Relaxed structures: CuAg2C3N3S3

In CuAg2C3N3S3, a fraction x of the S atoms was replaced by Se. Every composition used one cell of 12 atoms with 3 of these sites, and the atoms and the lattice relaxed.

CuAg2C3N3SeS2 (Cm), relaxed in PBEsol (VASP):
{"group": "Cm", "cell": {"a": 7.136, "b": 12.251, "c": 6.138, "beta": 112.2}, "sites": [["Ag", "4b", 0.1689, 0.1705, 0.997], ["C", "2a", 0.3291, 0.5, 0.5294], ["C", "4b", 0.3681, 0.1593, 0.5785], ["Cu", "2a", 0.1519, 0.5, 0.9936], ["N", "2a", 0.2657, 0.5, 0.3229], ["N", "4b", 0.297, 0.162, 0.3722], ["S", "4b", 0.4671, 0.156, 0.8697], ["Se", "2a", 0.4279, 0.5, 0.8499]]}

CuAg2C3N3SeS2 (Cm), relaxed in LDA (CP2K):
{"group": "Cm", "cell": {"a": 7.019, "b": 12.038, "c": 6.095, "beta": 112.08}, "sites": [["Ag", "4b", 0.1705, 0.1706, 0.9994], ["C", "2a", 0.3302, 0.5, 0.5281], ["C", "4b", 0.367, 0.1593, 0.5787], ["Cu", "2a", 0.1519, 0.5, 0.992], ["N", "2a", 0.267, 0.5, 0.3211], ["N", "4b", 0.2953, 0.1615, 0.372], ["S", "4b", 0.4669, 0.1562, 0.8704], ["Se", "2a", 0.4284, 0.5, 0.8485]]}

CuAg2C3N3Se2S (Cm), relaxed in PBEsol (VASP):
{"group": "Cm", "cell": {"a": 7.22, "b": 12.547, "c": 6.102, "beta": 111.25}, "sites": [["Ag", "4b", 0.1503, 0.1541, 0.9888], ["C", "2a", 0.342, 0.5, 0.5389], ["C", "4b", 0.3597, 0.1537, 0.5702], ["Cu", "2a", 0.1887, 0.5, 0.0027], ["N", "2a", 0.2893, 0.5, 0.3324], ["N", "4b", 0.2795, 0.1507, 0.3656], ["S", "2a", 0.4217, 0.5, 0.8304], ["Se", "4b", 0.4781, 0.1573, 0.8886]]}

CuAg2C3N3Se2S (Cm), relaxed in LDA (CP2K):
{"group": "Cm", "cell": {"a": 7.1, "b": 12.339, "c": 6.046, "beta": 110.87}, "sites": [["Ag", "4b", 0.1803, 0.153, 0.0072], ["C", "2a", 0.4876, 0, 0.4648], ["C", "4b", 0.4766, 0.3468, 0.4284], ["Cu", "2a", 0.1438, 0.5, 0.0016], ["N", "2a", 0.0397, 0.5, 0.672], ["N", "4b", 0.0604, 0.149, 0.6329], ["S", "2a", 0.41, 0, 0.1728], ["Se", "4b", 0.3537, 0.342, 0.1106]]}

CuAg2C3N3Se3 (Cm), relaxed in PBEsol (VASP):
{"group": "Cm", "cell": {"a": 7.382, "b": 12.749, "c": 6.212, "beta": 112.3}, "sites": [["Ag", "4b", 0.1596, 0.1631, 0.9908], ["C", "2a", 0.3339, 0.5, 0.5327], ["C", "4b", 0.3626, 0.1565, 0.5682], ["Cu", "2a", 0.1704, 0.5, 0.0031], ["N", "2a", 0.2762, 0.5, 0.3285], ["N", "4b", 0.2888, 0.1561, 0.3647], ["Se", "2a", 0.4278, 0.5, 0.85], ["Se", "4b", 0.4734, 0.1568, 0.8845]]}

CuAg2C3N3Se3 (Cm), relaxed in LDA (CP2K):
{"group": "Cm", "cell": {"a": 7.276, "b": 12.547, "c": 6.164, "beta": 112.13}, "sites": [["Ag", "4b", 0.1613, 0.1625, 0.9936], ["C", "2a", 0.3353, 0.5, 0.531], ["C", "4b", 0.3614, 0.156, 0.5687], ["Cu", "2a", 0.1705, 0.5, 0.0009], ["N", "2a", 0.278, 0.5, 0.3263], ["N", "4b", 0.2863, 0.1547, 0.3648], ["Se", "2a", 0.4281, 0.5, 0.8483], ["Se", "4b", 0.4735, 0.1574, 0.885]]}
